Crystal record: V5Si (Cmmm)

This crystal was derived from V5Al (Cmmm) by replacing Al by Si.

Structure relaxed by r2SCAN in our DFT code. Relaxed separately: PBEsol (our DFT code).

Computing times, on virtual CPUs of a shared AMD EPYC server
Method | k-points | One run
r2SCAN (our DFT code) | 9×9×12 | 63 s on 1 CPU
PBEsol (our DFT code) | 9×9×12 | 42 s on 1 CPU
TM (VASP) | 9×9×12 | not given
r2SCAN+SOC (our DFT code) | 9×9×12 | 84 s on 2 CPUs
HSE06 (our DFT code) | 7×7×10 | 53 s on 4 CPUs
One run is the wall time to compute the 6-atom cell from scratch, at fixed geometry with those k-points, plus any analysis of its bands, orbitals and charges, which differs between methods.

The plasma energy is the unscreened one, from the bands' slopes on the Fermi surface, which was sampled on a fine grid of its own, and not on the k-mesh. It is not the plasmon's energy, which is shifted by transitions between bands. Among metals that have been measured, Drude fits to optical data mostly come within 10% of such values for simple and noble metals. They are up to about 40% lower for transition metals and their compounds, and lower still for strongly correlated ones. The mean over directions is a root mean square. The product ρλ of resistivity and mean free path follows from the Fermi surface alone, which was sampled on a fine grid of its own, and not on the k-mesh. It assumes one mean free path λ for all electrons, and gives neither ρ nor λ by itself. The smaller it is, the less resistivity a thin film's or wire's surfaces add. As a guide to real films it is rough: among metals that have been measured, fits to resistivity against thickness match it for some, and are larger for most, at times tenfold. The mean over directions is a harmonic one.

Property | Method and value
Formation energy (eV/atom) | r2SCAN gives −0.284, PBEsol gives −0.275
Volume per atom (Å³) | r2SCAN gives 13.02, PBEsol gives 12.76
Drude plasma energy (mean over directions), in eV | r2SCAN gives 3.37, PBEsol gives 3.38
Resistivity times mean free path, ρλ (mean over directions), in 10⁻¹⁶ Ω m² | r2SCAN gives 13.2, PBEsol gives 12.1

It has no band gap in r2SCAN, and the states at the Fermi level are mainly V d. It has none in HSE06 either.

At 0 K, the machine-learned potential PET-MAD-S 1.6 finds no imaginary vibration in a supercell of 12 atoms.

The crystal is orthorhombic (Cmmm). Its primitive cell in fractional coordinates:
a, b, c = 6.471, 6.471, 3.12 Å; α, β, γ = 90°, 90°, 143.28°
Si 0.5 0.5 0.5
V 0 0 0
V 0.67 0.33 0
V 0.33 0.67 0
V 0.8406 0.1594 0.5
V 0.1594 0.8406 0.5